Relaxed structures: FeCo5Li2

A uniaxial stress strained FeCo5Li2 along [100]. Positive strain is tensile. Indices refer to the conventional cell of the ordered crystal (I4/mmm). On the tetragonal axes of the simpler crystal in which Fe and Co aren't told apart, [100] is of the type <110>. The atoms and the rest of the lattice relaxed, so that the only stress is the imposed one.

FeCo5Li2 (I4/mmm), spin-polarized, relaxed in PBEsol (GPAW):
{"group": "I4/mmm", "cell": {"a": 3.979, "c": 10.896}, "sites": [["Co", "2b", 0, 0, 0.5], ["Co", "8g", 0, 0.5, 0.1218], ["Fe", "2a", 0, 0, 0], ["Li", "4e", 0, 0, 0.2507]]}

FeCo5Li2 (I4/mmm), -0.8% uniaxial strain along [100], spin-polarized, relaxed in PBEsol (GPAW):
{"group": "Immm", "cell": {"a": 3.947, "b": 3.97, "c": 10.986}, "sites": [["Co", "2c", 0, 0, 0.5], ["Co", "4j", 0, 0.5, 0.1216], ["Co", "4j", 0, 0.5, 0.3784], ["Fe", "2a", 0, 0, 0], ["Li", "4i", 0, 0, 0.2507]]}

FeCo5Li2 (I4/mmm), -1.6% uniaxial strain along [100], spin-polarized, relaxed in PBEsol (GPAW):
{"group": "Immm", "cell": {"a": 3.915, "b": 3.962, "c": 11.08}, "sites": [["Co", "2c", 0, 0, 0.5], ["Co", "4j", 0, 0.5, 0.1212], ["Co", "4j", 0, 0.5, 0.3787], ["Fe", "2a", 0, 0, 0], ["Li", "4i", 0, 0, 0.2506]]}

FeCo5Li2 (I4/mmm), -2.4% uniaxial strain along [100], spin-polarized, relaxed in PBEsol (GPAW):
{"group": "Immm", "cell": {"a": 3.883, "b": 3.952, "c": 11.192}, "sites": [["Co", "2c", 0, 0, 0.5], ["Co", "4j", 0, 0.5, 0.1208], ["Co", "4j", 0, 0.5, 0.3791], ["Fe", "2a", 0, 0, 0], ["Li", "4i", 0, 0, 0.2506]]}

FeCo5Li2 (I4/mmm), -2.4% uniaxial strain along [100], other dimensions held, spin-polarized, relaxed in PBEsol (GPAW):
{"group": "Immm", "cell": {"a": 3.883, "b": 3.978, "c": 10.897}, "sites": [["Co", "2c", 0, 0, 0.5], ["Co", "4j", 0, 0.5, 0.1232], ["Co", "4j", 0, 0.5, 0.3767], ["Fe", "2a", 0, 0, 0], ["Li", "4i", 0, 0, 0.2506]]}
